Crystal record: Ga2PCl (R-3m)

This crystal was modelled from In2PCl (R-3m; itself made from InTe by substitution) by replacing In by Ga.

How was it computed?
Structure relaxed by PBEsol in our DFT code. Relaxed separately: the machine-learned potential PET-OMat-S.

Computing times, on virtual CPUs of a shared Intel Xeon (Granite Rapids) server
Method | k-points | One run
PBEsol (our DFT code) | 11×11×11 | 67 s on 1 CPU
r2SCAN (GPAW) | 11×11×11 | not given
PET-OMat-S | n/a | under 1 s on 1 CPU
One run is the wall time to compute the 4-atom cell from scratch, at fixed geometry with those k-points, plus any analysis of its bands, orbitals and charges, which differs between methods.

A machine-learned potential finds that this structure, once disturbed, distorts and gains at least 124 meV per atom. The density of states is a broadened average over interpolated bands, and can be 20% or more from the value at the Fermi level itself. PBEsol: This metal's phonons change too much with the k-mesh or smearing to give. The formation energy's elemental references include orthorhombic P. The Fermi velocity is from interpolated bands, which at times puts it 10 to 20% too low.

Where are the atoms?
The crystal is trigonal, R-3m (No. 166, hexagonal axes), with a = 3.761 Å, c = 19.014 Å. Its sites are P 3a (0, 0, 0); Cl 3b (0, 0, 1/2); Ga 6c (0, 0, 0.2669).

What is known of its stability?
At 0 K, PET-OMat-S finds it unstable, with imaginary vibration at the zone centre (down to 107i cm⁻¹).

What does the calculation predict?
Property | Method and value
Formation energy (eV/atom) | PBEsol gives −0.322, PET-OMat-S gives −0.359
Volume per atom (Å³) | PBEsol gives 19.41, PET-OMat-S gives 20.55
Density of states at E_F (states/eV per atom) | PBEsol gives 0.34
Mean Fermi velocity (10⁵ m/s) | PBEsol gives 6.8

It has no band gap in PBEsol, and the states at the Fermi level are mainly Ga s and Ga p.